Relaxed structures: BaZrO3

One point defect at a time was put into BaZrO3: Ba vacancy; Zr vacancy; H interstitial. The perfect cell has 35 atoms. Its lattice was held, and the atoms relaxed.

A neutral Ba vacancy in BaZrO3 (Pm-3m), 35-atom cell, spin-polarized, relaxed in PBEsol (Quantum ESPRESSO):
{"group": "R-3", "cell": {"a": 15.646, "c": 7.243}, "sites": [["Ba", "18f", 0.0464, 0.2374, 0.1657], ["O", "9d", 0, 0.5, 0.5], ["O", "18f", 0.0244, 0.1232, 0.8447], ["O", "18f", 0.025, 0.6223, 0.8267], ["O", "18f", 0.0761, 0.8508, 0.4979], ["Zr", "3a", 0, 0, 0], ["Zr", "18f", 0.0464, 0.2345, 0.6653]]}

A neutral Zr vacancy in BaZrO3 (Pm-3m), 35-atom cell, spin-polarized, relaxed in PBEsol (Quantum ESPRESSO):
{"group": "R-3", "cell": {"a": 15.646, "c": 7.243}, "sites": [["Ba", "3b", 0, 0, 0.5], ["Ba", "18f", 0.0448, 0.2203, 0.1548], ["O", "9d", 0, 0.5, 0.5], ["O", "18f", 0.0288, 0.1269, 0.8231], ["O", "18f", 0.0297, 0.6201, 0.8281], ["O", "18f", 0.0711, 0.8559, 0.5001], ["Zr", "18f", 0.0489, 0.2419, 0.6577]]}

A neutral H interstitial in BaZrO3 (Pm-3m), 35-atom cell, relaxed in PBEsol (Quantum ESPRESSO):
36
Lattice="4.1816 -4.1816 -4.1816 -4.1816 0 -8.3633 8.3633 4.1816 0" pbc="T T T"
Ba 2.094 -2.072 -10.466
O 4.178 -0.026 -10.503
O 8.343 0.003 -10.461
O -0.001 -2.08 -8.371
O 4.152 -2.09 -8.391
Zr 8.352 -0.133 -8.409
O -2.084 0.023 -8.38
O 2.085 0.034 -8.406
Zr 4.177 -0.005 -8.402
O 6.274 -0.034 -8.393
Zr -0.004 0.128 -8.405
O 4.208 2.088 -8.397
H 0.027 -2.305 -7.411
O 8.365 0.302 -6.351
Ba 6.216 -2.11 -6.305
O 0.019 -0.024 -6.327
O 4.18 0.024 -6.289
Ba 2.061 2.083 -6.315
Ba 6.142 2.065 -6.255
Ba 2.242 -2.075 -6.228
O 8.356 -2.04 -4.328
O 4.179 -2.104 -4.229
Zr -0.005 -0.001 -4.226
O 2.093 0.009 -4.21
Zr 4.182 -0.043 -4.18
O 6.274 0.016 -4.229
O 10.458 -0.004 -4.231
Zr 8.367 0.062 -4.237
O 6.258 4.148 -4.239
O 4.187 2.059 -4.1
O 8.381 2.116 -4.113
O 4.183 -0.126 -2.095
O 0.005 0.033 -2.117
Ba 6.342 2.095 -2.116
Ba 10.428 2.088 -2.12
Zr 0.007 -0.013 -0.027
